Relaxed structures: HfTa2C3

In HfTa2C3, every Hf atom was replaced by V, Zr or Nb. Each began in the structure of HfTa2C3, and the atoms and the lattice relaxed within its symmetry.

HfTa2C3 (P-3m1), relaxed in r2SCAN (VASP):
{"group": "P-3m1", "cell": {"a": 3.191, "c": 15.684}, "sites": [["C", "2c", 0, 0, 0.2445], ["C", "2d", "1/3", "2/3", 0.0816], ["C", "2d", "1/3", "2/3", 0.5814], ["Hf", "2d", "1/3", "2/3", 0.332], ["Ta", "1a", 0, 0, 0], ["Ta", "1b", 0, 0, 0.5], ["Ta", "2d", "1/3", "2/3", 0.8366]]}

HfTa2C3 (P-3m1), relaxed in rev-vdW-DF2 (CP2K):
{"group": "P-3m1", "cell": {"a": 3.183, "c": 15.648}, "sites": [["C", "2c", 0, 0, 0.2442], ["C", "2d", "1/3", "2/3", 0.0816], ["C", "2d", "1/3", "2/3", 0.5812], ["Hf", "2d", "1/3", "2/3", 0.3319], ["Ta", "1a", 0, 0, 0], ["Ta", "1b", 0, 0, 0.5], ["Ta", "2d", "1/3", "2/3", 0.8368]]}

VTa2C3 (P-3m1), relaxed in r2SCAN (VASP):
{"group": "P-3m1", "cell": {"a": 3.103, "c": 15.064}, "sites": [["C", "2c", 0, 0, 0.259], ["C", "2d", "1/3", "2/3", 0.0872], ["C", "2d", "1/3", "2/3", 0.585], ["Ta", "1a", 0, 0, 0], ["Ta", "1b", 0, 0, 0.5], ["Ta", "2d", "1/3", "2/3", 0.8254], ["V", "2d", "1/3", "2/3", 0.336]]}

VTa2C3 (P-3m1), relaxed in PBEsol (VASP):
{"group": "P-3m1", "cell": {"a": 3.085, "c": 14.964}, "sites": [["C", "2c", 0, 0, 0.26], ["C", "2d", "1/3", "2/3", 0.0874], ["C", "2d", "1/3", "2/3", 0.5856], ["Ta", "1a", 0, 0, 0], ["Ta", "1b", 0, 0, 0.5], ["Ta", "2d", "1/3", "2/3", 0.8252], ["V", "2d", "1/3", "2/3", 0.3362]]}

VTa2C3 (P-3m1), relaxed in rev-vdW-DF2 (CP2K):
{"group": "P-3m1", "cell": {"a": 3.098, "c": 15.017}, "sites": [["C", "2c", 0, 0, 0.2588], ["C", "2d", "1/3", "2/3", 0.0872], ["C", "2d", "1/3", "2/3", 0.5849], ["Ta", "1a", 0, 0, 0], ["Ta", "1b", 0, 0, 0.5], ["Ta", "2d", "1/3", "2/3", 0.8256], ["V", "2d", "1/3", "2/3", 0.3359]]}

ZrTa2C3 (P-3m1), relaxed in r2SCAN (VASP) (doubtful):
{"group": "P-3m1", "cell": {"a": 3.207, "c": 15.783}, "sites": [["C", "2c", 0, 0, 0.2414], ["C", "2d", "1/3", "2/3", 0.0808], ["C", "2d", "1/3", "2/3", 0.5799], ["Ta", "1a", 0, 0, 0], ["Ta", "1b", 0, 0, 0.5], ["Ta", "2d", "1/3", "2/3", 0.8377], ["Zr", "2d", "1/3", "2/3", 0.3312]]}

ZrTa2C3 (P-3m1), relaxed in PBEsol (VASP):
{"group": "P-3m1", "cell": {"a": 3.186, "c": 15.683}, "sites": [["C", "2c", 0, 0, 0.2418], ["C", "2d", "1/3", "2/3", 0.0809], ["C", "2d", "1/3", "2/3", 0.5801], ["Ta", "1a", 0, 0, 0], ["Ta", "1b", 0, 0, 0.5], ["Ta", "2d", "1/3", "2/3", 0.8377], ["Zr", "2d", "1/3", "2/3", 0.3312]]}

ZrTa2C3 (P-3m1), relaxed in rev-vdW-DF2 (CP2K):
{"group": "P-3m1", "cell": {"a": 3.201, "c": 15.763}, "sites": [["C", "2c", 0, 0, 0.2406], ["C", "2d", "1/3", "2/3", 0.0807], ["C", "2d", "1/3", "2/3", 0.5794], ["Ta", "1a", 0, 0, 0], ["Ta", "1b", 0, 0, 0.5], ["Ta", "2d", "1/3", "2/3", 0.838], ["Zr", "2d", "1/3", "2/3", 0.3309]]}

NbTa2C3 (P-3m1), relaxed in rev-vdW-DF2 (CP2K):
{"group": "P-3m1", "cell": {"a": 3.156, "c": 15.503}, "sites": [["C", "2c", 0, 0, 0.2472], ["C", "2d", "1/3", "2/3", 0.0831], ["C", "2d", "1/3", "2/3", 0.5813], ["Nb", "2d", "1/3", "2/3", 0.3327], ["Ta", "1a", 0, 0, 0], ["Ta", "1b", 0, 0, 0.5], ["Ta", "2d", "1/3", "2/3", 0.8336]]}

VTa2C3 (P-3m1), held on the lattice of HfTa2C3, relaxed in r2SCAN (VASP):
{"group": "P-3m1", "cell": {"a": 3.191, "c": 15.684}, "sites": [["C", "2c", 0, 0, 0.2564], ["C", "2d", "1/3", "2/3", 0.0866], ["C", "2d", "1/3", "2/3", 0.5837], ["Ta", "1a", 0, 0, 0], ["Ta", "1b", 0, 0, 0.5], ["Ta", "2d", "1/3", "2/3", 0.8261], ["V", "2d", "1/3", "2/3", 0.3353]]}

VTa2C3 (P-3m1), held on the lattice of HfTa2C3, relaxed in PBEsol (VASP):
{"group": "P-3m1", "cell": {"a": 3.172, "c": 15.6}, "sites": [["C", "2c", 0, 0, 0.2575], ["C", "2d", "1/3", "2/3", 0.0869], ["C", "2d", "1/3", "2/3", 0.5843], ["Ta", "1a", 0, 0, 0], ["Ta", "1b", 0, 0, 0.5], ["Ta", "2d", "1/3", "2/3", 0.8261], ["V", "2d", "1/3", "2/3", 0.3355]]}

VTa2C3 (P-3m1), held on the lattice of HfTa2C3, relaxed in rev-vdW-DF2 (CP2K):
{"group": "P-3m1", "cell": {"a": 3.183, "c": 15.649}, "sites": [["C", "2c", 0, 0, 0.2564], ["C", "2d", "1/3", "2/3", 0.0867], ["C", "2d", "1/3", "2/3", 0.5837], ["Ta", "1a", 0, 0, 0], ["Ta", "1b", 0, 0, 0.5], ["Ta", "2d", "1/3", "2/3", 0.8263], ["V", "2d", "1/3", "2/3", 0.3354]]}
